Relaxed structures: Sr8Pd12Cu4SnSb15

A second Sn atom was put on Sb sites at different distances from the first, in Sn-doped Sr2Pd3CuSb4. All runs used one cell of 40 atoms, in which the atoms and the lattice relaxed.

Sr8Pd12Cu4SnSb15 (Imm2), relaxed in r2SCAN:
{"group": "Imm2", "cell": {"a": 9.264, "b": 9.32, "c": 21.575}, "sites": [["Cu", "4d", 0, 0.2504, 0.2499], ["Cu", "4d", 0, 0.2527, 0.7499], ["Pd", "2a", 0, 0, 0.0636], ["Pd", "2a", 0, 0, 0.5663], ["Pd", "2b", 0, 0.5, 0.0636], ["Pd", "2b", 0, 0.5, 0.5637], ["Pd", "4c", 0.2488, 0.5, 0.2507], ["Pd", "4c", 0.2494, 0, 0.2502], ["Pd", "8e", 0.2491, 0.2496, 0.4354], ["Sb", "2a", 0, 0, 0.1869], ["Sb", "2b", 0, 0.5, 0.1863], ["Sb", "2b", 0, 0.5, 0.6866], ["Sb", "4c", 0.2489, 0, 0.4999], ["Sb", "4c", 0.2495, 0.5, 0.4992], ["Sb", "4d", 0, 0.2487, 0.5011], ["Sb", "4d", 0, 0.2505, 0], ["Sb", "8e", 0.249, 0.2496, 0.8123], ["Sn", "2a", 0, 0, 0.6897], ["Sr", "2a", 0, 0, 0.3692], ["Sr", "2a", 0, 0, 0.8701], ["Sr", "2b", 0, 0.5, 0.3706], ["Sr", "2b", 0, 0.5, 0.8706], ["Sr", "8e", 0.2491, 0.2488, 0.1301]]}

Sr8Pd12Cu4SnSb15 (Imm2), relaxed in PBEsol:
{"group": "Imm2", "cell": {"a": 9.176, "b": 9.22, "c": 21.42}, "sites": [["Cu", "4d", 0, 0.2509, 0.7499], ["Cu", "4d", 0, 0.2535, 0.2499], ["Pd", "2a", 0, 0, 0.0665], ["Pd", "2a", 0, 0, 0.5646], ["Pd", "2b", 0, 0.5, 0.0643], ["Pd", "2b", 0, 0.5, 0.5643], ["Pd", "4c", 0.2475, 0.5, 0.7508], ["Pd", "4c", 0.25, 0, 0.7501], ["Pd", "8e", 0.2493, 0.2497, 0.9348], ["Sb", "2a", 0, 0, 0.6873], ["Sb", "2b", 0, 0.5, 0.1866], ["Sb", "2b", 0, 0.5, 0.6863], ["Sb", "4c", 0.249, 0, 0.9999], ["Sb", "4c", 0.2498, 0.5, 0.9994], ["Sb", "4d", 0, 0.2488, 0.0008], ["Sb", "4d", 0, 0.2503, 0.4999], ["Sb", "8e", 0.2491, 0.2498, 0.3123], ["Sn", "2a", 0, 0, 0.1898], ["Sr", "2a", 0, 0, 0.3697], ["Sr", "2a", 0, 0, 0.8692], ["Sr", "2b", 0, 0.5, 0.3705], ["Sr", "2b", 0, 0.5, 0.8705], ["Sr", "8e", 0.2494, 0.2491, 0.6302]]}

Sr4Pd6Cu2SnSb7 (P1), close pair, relaxed in r2SCAN:
40
Lattice="-0.0037 9.404 0.1169 -9.2413 0.0037 0.0006 4.6181 4.8365 10.7733" pbc="T T T"
Cu -6.971 7.333 0.095
Cu -2.293 7.293 0.107
Pd -9.235 9.22 0.125
Pd -4.619 9.212 0.128
Sn -6.921 4.882 1.293
Sb -2.315 4.878 1.383
Sb -6.924 9.568 1.472
Sb -2.313 9.558 1.454
Sr -4.61 2.402 2.623
Sr -0.006 2.408 2.589
Sr -4.61 7.137 2.68
Sr -0.015 7.13 2.686
Pd -2.315 4.741 4.04
Pd -6.937 4.764 3.968
Pd -6.935 9.472 4.126
Pd -2.311 9.469 4.119
Sb 2.296 2.424 5.355
Sb 0.008 4.747 5.443
Sb -4.641 4.774 5.429
Sb -6.938 7.088 5.39
Sb -2.309 7.087 5.407
Sb -4.627 9.489 5.514
Sb 0.001 9.484 5.518
Sb -2.301 11.811 5.5
Pd -4.631 7.119 6.809
Pd 0.004 7.11 6.8
Pd -4.633 11.834 6.881
Pd 0.001 11.804 6.946
Sr -2.325 4.789 8.173
Sr 2.314 4.774 8.212
Sr -2.331 9.455 8.234
Sr 2.317 9.463 8.227
Sb -0.011 7.034 9.454
Sb -4.621 7.051 9.472
Sb -4.617 11.753 9.544
Sn -0.028 11.727 9.623
Cu -2.31 7.374 10.804
Cu 2.296 7.405 10.797
Pd 0.024 9.301 10.825
Pd 4.604 9.333 10.806

Sr4Pd6Cu2SnSb7 (P1), close pair, relaxed in PBEsol:
40
Lattice="-0.0036 9.3418 0.1397 -9.1354 0.0036 0.0009 4.5649 4.8319 10.6811" pbc="T T T"
Cu -6.845 2.554 0.038
Cu -6.89 7.326 0.12
Cu -2.265 7.279 0.134
Pd -9.129 9.128 0.146
Pd -4.572 9.128 0.149
Sn -6.843 4.887 1.286
Sb -2.289 4.885 1.37
Sb -6.848 9.548 1.477
Sb -2.287 9.537 1.455
Sr -4.56 2.402 2.604
Sr -0.005 2.41 2.571
Sr -4.559 7.104 2.671
Sr -0.014 7.095 2.681
Pd -6.859 4.748 3.936
Pd -2.288 4.726 3.996
Pd -6.854 9.425 4.099
Pd -2.287 9.423 4.087
Sb -6.864 2.425 5.307
Sb 0.007 4.726 5.408
Sb -4.586 4.75 5.393
Sb -6.857 7.055 5.351
Sb -2.285 7.056 5.364
Sb -4.572 9.436 5.495
Sb -0.002 9.431 5.492
Sb -2.276 11.747 5.47
Pd -4.576 7.077 6.773
Pd 0.002 7.071 6.763
Pd 0.001 11.732 6.915
Pd -4.579 11.764 6.863
Sr -2.296 4.767 8.103
Sr 2.286 4.751 8.139
Sr -2.301 9.403 8.18
Sr 2.288 9.409 8.167
Sb -4.568 6.998 9.406
Sb -0.007 6.98 9.386
Sb -4.564 11.67 9.496
Sn -0.025 11.647 9.566
Cu 2.274 7.414 10.715
Pd 0.029 9.226 10.741
Pd 4.54 9.265 10.72

Sr4Pd6Cu2SnSb7 (Cm), middle pair, relaxed in r2SCAN:
{"group": "Cm", "cell": {"a": 23.564, "b": 9.249, "c": 9.289, "beta": 113.21}, "sites": [["Cu", "2a", 0.249, 0, 0.2461], ["Cu", "2a", 0.2501, 0.5, 0.2509], ["Cu", "2a", 0.2502, 0, 0.753], ["Cu", "2a", 0.2509, 0.5, 0.7506], ["Pd", "2a", 0.4323, 0, 0.6809], ["Pd", "2a", 0.4351, 0, 0.1862], ["Pd", "2a", 0.4366, 0.5, 0.1865], ["Pd", "2a", 0.4367, 0.5, 0.6858], ["Pd", "4b", 0.0641, 0.2516, 0.0639], ["Pd", "4b", 0.066, 0.2517, 0.5667], ["Pd", "4b", 0.2493, 0.252, 0.4982], ["Pd", "4b", 0.2501, 0.2512, 0.0009], ["Sb", "2a", 0.0003, 0, 0.9994], ["Sb", "2a", 0.0006, 0, 0.5007], ["Sb", "2a", 0.3129, 0, 0.0636], ["Sb", "2a", 0.3135, 0.5, 0.0637], ["Sb", "2a", 0.3141, 0.5, 0.5642], ["Sb", "2a", 0.4986, 0, 0.9971], ["Sb", "4b", 0.0006, 0.2526, 0.2532], ["Sb", "4b", 0.1871, 0.249, 0.1871], ["Sb", "4b", 0.1884, 0.2497, 0.6885], ["Sb", "4b", 0.4998, 0.2466, 0.7475], ["Sn", "2a", 0.3094, 0, 0.5585], ["Sn", "2a", 0.4992, 0, 0.5005], ["Sr", "2a", 0.1291, 0, 0.8792], ["Sr", "2a", 0.1297, 0, 0.3796], ["Sr", "2a", 0.1299, 0.5, 0.3796], ["Sr", "2a", 0.1312, 0.5, 0.8818], ["Sr", "4b", 0.3695, 0.2514, 0.3684], ["Sr", "4b", 0.3703, 0.2511, 0.8715]]}

Sr4Pd6Cu2SnSb7 (Cm), middle pair, relaxed in PBEsol:
{"group": "Cm", "cell": {"a": 23.362, "b": 9.164, "c": 9.197, "beta": 113.17}, "sites": [["Cu", "2a", 0.2491, 0.5, 0.753], ["Cu", "2a", 0.2501, 0.5, 0.2466], ["Cu", "2a", 0.2501, 0, 0.7489], ["Cu", "2a", 0.2508, 0, 0.252], ["Pd", "2a", 0.4321, 0.5, 0.6827], ["Pd", "2a", 0.4347, 0.5, 0.1842], ["Pd", "2a", 0.4356, 0, 0.1858], ["Pd", "2a", 0.4361, 0, 0.6868], ["Pd", "4b", 0.0649, 0.2488, 0.565], ["Pd", "4b", 0.0664, 0.249, 0.0659], ["Pd", "4b", 0.2492, 0.2465, 0.4999], ["Pd", "4b", 0.25, 0.2496, 0.9991], ["Sb", "2a", 0.0003, 0.5, 0.5009], ["Sb", "2a", 0.0006, 0.5, 0.0007], ["Sb", "2a", 0.3129, 0.5, 0.0623], ["Sb", "2a", 0.3131, 0, 0.0629], ["Sb", "2a", 0.3142, 0, 0.5643], ["Sb", "2a", 0.4989, 0.5, 0.5002], ["Sb", "4b", 0.0005, 0.248, 0.2484], ["Sb", "4b", 0.1873, 0.2508, 0.6871], ["Sb", "4b", 0.1884, 0.2503, 0.1883], ["Sb", "4b", 0.4999, 0.2531, 0.7519], ["Sn", "2a", 0.3094, 0.5, 0.5603], ["Sn", "2a", 0.4993, 0.5, 0.998], ["Sr", "2a", 0.1292, 0.5, 0.8792], ["Sr", "2a", 0.1298, 0, 0.3799], ["Sr", "2a", 0.1301, 0.5, 0.3803], ["Sr", "2a", 0.1313, 0, 0.8809], ["Sr", "4b", 0.3696, 0.249, 0.8704], ["Sr", "4b", 0.3701, 0.2492, 0.3692]]}

Sr4Pd6Cu2SnSb7 (Imm2), far pair, relaxed in r2SCAN:
{"group": "Imm2", "cell": {"a": 9.257, "b": 9.363, "c": 21.496}, "sites": [["Cu", "4d", 0, 0.2464, 0.7497], ["Cu", "4d", 0, 0.2465, 0.2497], ["Pd", "2a", 0, 0, 0.0626], ["Pd", "2a", 0, 0, 0.5626], ["Pd", "2b", 0, 0.5, 0.0658], ["Pd", "2b", 0, 0.5, 0.5658], ["Pd", "4c", 0.2487, 0, 0.251], ["Pd", "4c", 0.2488, 0, 0.7509], ["Pd", "8e", 0.25, 0.25, 0.4354], ["Sb", "2a", 0, 0, 0.1857], ["Sb", "2a", 0, 0, 0.6857], ["Sb", "4c", 0.2491, 0.5, 0.4989], ["Sb", "4c", 0.2491, 0.5, 0.9989], ["Sb", "4d", 0, 0.2509, 0.0012], ["Sb", "4d", 0, 0.2509, 0.5012], ["Sb", "8e", 0.25, 0.25, 0.3117], ["Sn", "2b", 0, 0.5, 0.1899], ["Sn", "2b", 0, 0.5, 0.69], ["Sr", "2a", 0, 0, 0.3716], ["Sr", "2a", 0, 0, 0.8716], ["Sr", "2b", 0, 0.5, 0.3694], ["Sr", "2b", 0, 0.5, 0.8694], ["Sr", "8e", 0.25, 0.25, 0.6297]]}

Sr4Pd6Cu2SnSb7 (Imm2), far pair, relaxed in PBEsol:
{"group": "Imm2", "cell": {"a": 9.173, "b": 9.261, "c": 21.341}, "sites": [["Cu", "4d", 0, 0.2552, 0.2498], ["Cu", "4d", 0, 0.2552, 0.7498], ["Pd", "2a", 0, 0, 0.0664], ["Pd", "2a", 0, 0, 0.5664], ["Pd", "2b", 0, 0.5, 0.063], ["Pd", "2b", 0, 0.5, 0.563], ["Pd", "4c", 0.2466, 0.5, 0.251], ["Pd", "4c", 0.2467, 0.5, 0.751], ["Pd", "8e", 0.25, 0.25, 0.4348], ["Sb", "2b", 0, 0.5, 0.1853], ["Sb", "2b", 0, 0.5, 0.6853], ["Sb", "4c", 0.2488, 0, 0.4991], ["Sb", "4c", 0.2488, 0, 0.9991], ["Sb", "4d", 0, 0.2489, 0.5009], ["Sb", "4d", 0, 0.2489, 0.0009], ["Sb", "8e", 0.25, 0.25, 0.8117], ["Sn", "2a", 0, 0, 0.1904], ["Sn", "2a", 0, 0, 0.6904], ["Sr", "2a", 0, 0, 0.369], ["Sr", "2a", 0, 0, 0.869], ["Sr", "2b", 0, 0.5, 0.3716], ["Sr", "2b", 0, 0.5, 0.8716], ["Sr", "8e", 0.25, 0.25, 0.6299]]}
